Relaxed structures: Sc2InGaN4

Films of Sc2InGaN4 with (110) faces were cut to different thicknesses. Each has the bulk's composition, and bare surfaces. The in-plane lattice was held at the bulk's, and all atoms relaxed.

The (110) surface of Sc2InGaN4 (P4/mmm), 4.5 Å film, relaxed in PBEsol (VASP):
16
Lattice="8.9643 0 0 0 4.4785 0 0 0 15.2391" pbc="T T F"
In 0 0 6.484
N 0 2.239 6.45
Sc 2.327 2.239 6.535
N 4.482 2.239 6.517
Sc 6.637 2.239 6.535
N 2.378 0 6.583
N 6.586 0 6.583
Ga 4.482 0 6.693
Ga 4.482 2.239 8.546
Sc 2.327 0 8.704
N 4.482 0 8.722
Sc 6.637 0 8.704
N 2.378 2.239 8.656
N 6.586 2.239 8.656
N 0 0 8.789
In 0 2.239 8.756

The (110) surface of Sc2InGaN4 (P4/mmm), 6.7 Å film, relaxed in PBEsol (VASP):
24
Lattice="8.9643 0 0 0 4.4785 0 0 0 17.4782" pbc="T T F"
In 0 0 6.391
N 0 2.239 6.42
N 2.402 0 6.549
N 6.562 0 6.549
Sc 2.348 2.239 6.569
Sc 6.616 2.239 6.569
Ga 4.482 0 6.723
N 4.482 2.239 6.68
N 0 0 8.739
Sc 2.257 0 8.739
N 4.482 0 8.739
Sc 6.707 0 8.739
In 0 2.239 8.739
N 2.303 2.239 8.739
Ga 4.482 2.239 8.739
N 6.661 2.239 8.739
Ga 4.482 0 10.755
N 4.482 2.239 10.798
N 2.402 0 10.93
N 6.562 0 10.93
Sc 2.348 2.239 10.91
Sc 6.616 2.239 10.91
In 0 0 11.087
N 0 2.239 11.058

The (110) surface of Sc2InGaN4 (P4/mmm), 9.0 Å film, relaxed in PBEsol (VASP):
32
Lattice="8.9643 0 0 0 4.4785 0 0 0 19.7173" pbc="T T F"
In 0 0 6.385
N 0 2.239 6.391
N 2.429 0 6.579
N 6.536 0 6.579
Sc 2.371 2.239 6.576
Sc 6.593 2.239 6.576
N 4.482 2.239 6.716
Ga 4.482 0 6.773
N 0 0 8.688
In 0 2.239 8.683
N 2.308 2.239 8.728
N 6.656 2.239 8.728
Sc 2.276 0 8.756
N 4.482 0 8.848
Sc 6.688 0 8.756
Ga 4.482 2.239 8.783
Ga 4.482 0 10.934
N 4.482 2.239 10.869
In 0 0 11.034
N 2.308 0 10.989
N 6.656 0 10.989
N 0 2.239 11.03
Sc 2.276 2.239 10.961
Sc 6.688 2.239 10.961
Ga 4.482 2.239 12.945
N 4.482 0 13.001
Sc 2.371 0 13.141
Sc 6.593 0 13.141
N 2.429 2.239 13.138
N 6.536 2.239 13.138
N 0 0 13.326
In 0 2.239 13.333

The (110) surface of Sc2InGaN4 (P4/mmm), 11.2 Å film, relaxed in PBEsol (VASP):
40
Lattice="8.9643 0 0 0 4.4785 0 0 0 21.9564" pbc="T T F"
In 0 0 6.383
N 0 2.239 6.403
N 2.425 0 6.577
N 6.54 0 6.577
Sc 2.379 2.239 6.58
Sc 6.585 2.239 6.58
N 4.482 2.239 6.701
Ga 4.482 0 6.766
N 0 0 8.682
In 0 2.239 8.682
N 2.336 2.239 8.743
N 6.628 2.239 8.743
Sc 2.293 0 8.761
N 4.482 0 8.846
Sc 6.671 0 8.761
Ga 4.482 2.239 8.785
In 0 0 10.978
N 2.336 0 10.978
Ga 4.482 0 10.978
N 6.629 0 10.978
N 0 2.239 10.978
Sc 2.311 2.239 10.978
N 4.482 2.239 10.978
Sc 6.653 2.239 10.978
N 4.482 0 13.11
Sc 2.293 0 13.196
Sc 6.671 0 13.196
N 2.336 2.239 13.213
Ga 4.482 2.239 13.171
N 6.628 2.239 13.213
N 0 0 13.274
In 0 2.239 13.274
Ga 4.482 0 15.191
N 4.482 2.239 15.255
N 2.425 0 15.379
N 6.54 0 15.379
Sc 2.379 2.239 15.377
Sc 6.585 2.239 15.377
In 0 0 15.573
N 0 2.239 15.553
